Relaxed structures: PdNi3Sn2Si2

Biaxial strain was applied to PdNi3Sn2Si2 in the (001) plane. Positive strain is tensile. Indices refer to the conventional cell of the ordered crystal (Pm). The atoms and the rest of the lattice relaxed, so that the only stress is the imposed one.

PdNi3Sn2Si2 (Pm), -0.5% biaxial strain in the (001) plane, relaxed in PBEsol (VASP):
{"group": "Pm", "cell": {"a": 5.245, "b": 3.609, "c": 6.338, "beta": 90.41}, "sites": [["Ni", "1a", 0.4973, 0, 0.7573], ["Ni", "1b", 0.5061, 0.5, 0.2429], ["Ni", "1b", 0.9882, 0.5, 0.1766], ["Pd", "1a", 0.01, 0, 0.8236], ["Si", "1a", 0.6968, 0, 0.0905], ["Si", "1b", 0.3116, 0.5, 0.925], ["Sn", "1a", 0.2232, 0, 0.4093], ["Sn", "1b", 0.7668, 0.5, 0.5746]]}

PdNi3Sn2Si2 (Pm), -1% biaxial strain in the (001) plane, relaxed in PBEsol (VASP):
{"group": "Pm", "cell": {"a": 5.219, "b": 3.591, "c": 6.382, "beta": 90.48}, "sites": [["Ni", "1a", 0.4974, 0, 0.7579], ["Ni", "1b", 0.5058, 0.5, 0.2426], ["Ni", "1b", 0.9888, 0.5, 0.1771], ["Pd", "1a", 0.0094, 0, 0.8228], ["Si", "1a", 0.6968, 0, 0.0893], ["Si", "1b", 0.3121, 0.5, 0.9264], ["Sn", "1a", 0.224, 0, 0.411], ["Sn", "1b", 0.7656, 0.5, 0.5731]]}

PdNi3Sn2Si2 (Pm), -1.5% biaxial strain in the (001) plane, relaxed in PBEsol (VASP):
{"group": "Pm", "cell": {"a": 5.192, "b": 3.572, "c": 6.429, "beta": 90.54}, "sites": [["Ni", "1a", 0.4977, 0, 0.7587], ["Ni", "1b", 0.5055, 0.5, 0.242], ["Ni", "1b", 0.9894, 0.5, 0.1779], ["Pd", "1a", 0.0089, 0, 0.8216], ["Si", "1a", 0.6971, 0, 0.0881], ["Si", "1b", 0.3124, 0.5, 0.9277], ["Sn", "1a", 0.2249, 0, 0.4127], ["Sn", "1b", 0.7641, 0.5, 0.5714]]}

PdNi3Sn2Si2 (Pm), -1.5% biaxial strain in the (001) plane, other dimensions held, relaxed in PBEsol (VASP):
{"group": "Pm", "cell": {"a": 5.192, "b": 3.572, "c": 6.294, "beta": 90.32}, "sites": [["Ni", "1a", 0.4985, 0, 0.7544], ["Ni", "1b", 0.5042, 0.5, 0.2455], ["Ni", "1b", 0.9877, 0.5, 0.1764], ["Pd", "1a", 0.0105, 0, 0.8244], ["Si", "1a", 0.6941, 0, 0.0903], ["Si", "1b", 0.3145, 0.5, 0.9254], ["Sn", "1a", 0.2213, 0, 0.4102], ["Sn", "1b", 0.7692, 0.5, 0.5734]]}
